Relaxed structures: MgSc2Ru

In MgSc2Ru, every Ru atom was replaced by Fe or Rh. Each began in the structure of MgSc2Ru, and the atoms and the lattice relaxed within its symmetry.

MgSc2Ru (P4/mmm), relaxed in r2SCAN (our DFT code):
{"group": "P4/mmm", "cell": {"a": 3.248, "c": 7.664}, "sites": [["Mg", "1b", 0, 0, 0.5], ["Ru", "1a", 0, 0, 0], ["Sc", "2h", 0.5, 0.5, 0.1976]]}

MgSc2Ru (P4/mmm), relaxed in PBEsol (our DFT code):
{"group": "P4/mmm", "cell": {"a": 3.212, "c": 7.645}, "sites": [["Mg", "1b", 0, 0, 0.5], ["Ru", "1a", 0, 0, 0], ["Sc", "2h", 0.5, 0.5, 0.1974]]}

MgSc2Ru (P4/mmm), relaxed in vdW-DF3-opt2 (Quantum ESPRESSO):
{"group": "P4/mmm", "cell": {"a": 3.229, "c": 7.6}, "sites": [["Mg", "1b", 0, 0, 0.5], ["Ru", "1a", 0, 0, 0], ["Sc", "2h", 0.5, 0.5, 0.1992]]}

MgSc2Ru (P4/mmm), relaxed in SCAN (VASP):
{"group": "P4/mmm", "cell": {"a": 3.236, "c": 7.672}, "sites": [["Mg", "1b", 0, 0, 0.5], ["Ru", "1a", 0, 0, 0], ["Sc", "2h", 0.5, 0.5, 0.1969]]}

MgSc2Ru (P4/mmm), relaxed in HSE06 (our DFT code):
{"group": "P4/mmm", "cell": {"a": 3.244, "c": 7.685}, "sites": [["Mg", "1b", 0, 0, 0.5], ["Ru", "1a", 0, 0, 0], ["Sc", "2h", 0.5, 0.5, 0.1962]]}

MgSc2Ru (P4/mmm), relaxed in HSE12s (our DFT code):
{"group": "P4/mmm", "cell": {"a": 3.245, "c": 7.677}, "sites": [["Mg", "1b", 0, 0, 0.5], ["Ru", "1a", 0, 0, 0], ["Sc", "2h", 0.5, 0.5, 0.196]]}

MgSc2Fe (P4/mmm), relaxed in PBEsol (our DFT code):
{"group": "P4/mmm", "cell": {"a": 3.107, "c": 7.784}, "sites": [["Fe", "1a", 0, 0, 0], ["Mg", "1b", 0, 0, 0.5], ["Sc", "2h", 0.5, 0.5, 0.1892]]}

MgSc2Fe (P4/mmm), relaxed in HSE06 (our DFT code):
{"group": "P4/mmm", "cell": {"a": 3.174, "c": 7.641}, "sites": [["Fe", "1a", 0, 0, 0], ["Mg", "1b", 0, 0, 0.5], ["Sc", "2h", 0.5, 0.5, 0.1925]]}

MgSc2Fe (P4/mmm), relaxed in HSE12s (our DFT code):
{"group": "P4/mmm", "cell": {"a": 3.2, "c": 7.579}, "sites": [["Fe", "1a", 0, 0, 0], ["Mg", "1b", 0, 0, 0.5], ["Sc", "2h", 0.5, 0.5, 0.1953]]}

MgSc2Fe (P4/mmm), relaxed in LDA (SIESTA):
{"group": "P4/mmm", "cell": {"a": 3.061, "c": 7.712}, "sites": [["Fe", "1a", 0, 0, 0], ["Mg", "1b", 0, 0, 0.5], ["Sc", "2h", 0.5, 0.5, 0.1892]]}

MgSc2Rh (P4/mmm), relaxed in PBEsol (our DFT code):
{"group": "P4/mmm", "cell": {"a": 3.226, "c": 7.512}, "sites": [["Mg", "1b", 0, 0, 0.5], ["Rh", "1a", 0, 0, 0], ["Sc", "2h", 0.5, 0.5, 0.2072]]}

MgSc2Rh (P4/mmm), relaxed in vdW-DF3-opt2 (Quantum ESPRESSO):
{"group": "P4/mmm", "cell": {"a": 3.248, "c": 7.455}, "sites": [["Mg", "1b", 0, 0, 0.5], ["Rh", "1a", 0, 0, 0], ["Sc", "2h", 0.5, 0.5, 0.209]]}

MgSc2Rh (P4/mmm), relaxed in SCAN (VASP):
{"group": "P4/mmm", "cell": {"a": 3.266, "c": 7.42}, "sites": [["Mg", "1b", 0, 0, 0.5], ["Rh", "1a", 0, 0, 0], ["Sc", "2h", 0.5, 0.5, 0.2093]]}

MgSc2Rh (P4/mmm), relaxed in HSE06 (our DFT code):
{"group": "P4/mmm", "cell": {"a": 3.234, "c": 7.579}, "sites": [["Mg", "1b", 0, 0, 0.5], ["Rh", "1a", 0, 0, 0], ["Sc", "2h", 0.5, 0.5, 0.2111]]}

MgSc2Rh (P4/mmm), relaxed in HSE12s (our DFT code):
{"group": "P4/mmm", "cell": {"a": 3.232, "c": 7.593}, "sites": [["Mg", "1b", 0, 0, 0.5], ["Rh", "1a", 0, 0, 0], ["Sc", "2h", 0.5, 0.5, 0.2105]]}

MgSc2Rh (P4/mmm), relaxed in LDA (SIESTA):
{"group": "P4/mmm", "cell": {"a": 3.201, "c": 7.364}, "sites": [["Mg", "1b", 0, 0, 0.5], ["Rh", "1a", 0, 0, 0], ["Sc", "2h", 0.5, 0.5, 0.2087]]}
